Gd5Cd2Sb6 (Pbam)

The starting structure is that of Ba5In2Sb6 (Pbam), with Ba replaced by Gd, and In replaced by Cd.

Method
VASP relaxed the atoms and the lattice in PBE+U, with PBE PAW potentials (Cd, Sb, Gd), a 520 eV cutoff, Gaussian smearing of 0.1 eV, U = 6 eV on Gd f and 2×2×6 k-points along the computed cell's own vectors. The spins are collinear and spin–orbit coupling is left out, so no moment has an orbital part. An atom's moment is the part within a sphere round it, so the atoms' moments needn't add up to the cell's. In a test, a search of spin orders like the one below ended with antiparallel spins for three in four known antiferromagnets, and with parallel ones for seven in eight ferromagnets.

Computing times, on virtual CPUs of a shared Intel Xeon server
Method | k-points | Work | Runs | Total CPU time
PBE+U (VASP) | 2×2×6 | 1 cell of 26 atoms, relaxed | 5 | 72 h
A total includes any relaxation, mostly from another method's geometry, and further runs for band edges, spin states, other properties or references, whose cells and meshes can differ.

The PBE+U formation energy is against the pure elements, each relaxed by the same method, and has no fitted corrections. In a test on known compounds, such values lay typically 0.05 eV per atom from measured enthalpies, and over 0.18 in one case of ten. It doesn't show whether the crystal is stable against other compounds.

Structure
The crystal is orthorhombic (Pbam). Its 26-atom cell in extended XYZ format, in Å:
26
Lattice="11.5709 0 0 0 14.9166 0 0 0 4.3981" pbc="T T T"
Cd 7.71 4.108 0
Cd 3.861 10.808 0
Cd 9.646 11.567 0
Cd 1.925 3.35 0
Sb 1.809 8.761 0
Sb 9.565 9.813 2.199
Sb 3.78 12.562 2.199
Sb 2.006 5.104 2.199
Sb 7.791 2.355 2.199
Sb 9.762 6.155 0
Sb 5.363 5.78 0
Sb 0.422 13.238 0
Sb 6.207 9.137 0
Sb 7.595 13.614 0
Sb 11.149 1.679 0
Sb 3.976 1.303 0
Gd 3.979 7.745 2.199
Gd 1.806 0.287 2.199
Gd 6.766 11.296 2.199
Gd 0.98 11.079 2.199
Gd 7.592 7.172 2.199
Gd 9.765 14.63 2.199
Gd 4.805 3.621 2.199
Gd 5.785 0 2.199
Gd 0 7.458 2.199
Gd 10.591 3.837 2.199

Spin moments in μB, in the same order of atoms:
PBE+U: −0.01 −0.01 −0.01 −0.01 −0.06 −0.05 −0.05 −0.05 −0.05 −0.06 −0.06 −0.06 −0.06 −0.06 −0.06 −0.06 6.96 6.96 6.92 6.92 6.96 6.96 6.92 6.98 6.98 6.92

Results
Net spin moment of the 26-atom cell: PBE+U gives 71.82 μB
Formation energy: PBE+U gives −0.795 eV/atom
Volume: PBE+U gives 29.20 Å³ per atom

In PBE+U the state given has parallel spins, and no gap or one of under 0.1 eV. Its spins started with sizes of 7 μB on Gd. The crystal was first relaxed from a start with parallel spins, and two other patterns of signs were then tried at that geometry. The first state is the one given. The nearest other had antiparallel spins that don't cancel, with a net moment of 57.67 μB for this cell, and lay 1 meV per atom of Gd above it. So small a difference leaves the true order open. The relaxation kept the symmetry of the atoms and their starting spins. Any distortions of under 0.02 Å were then averaged out.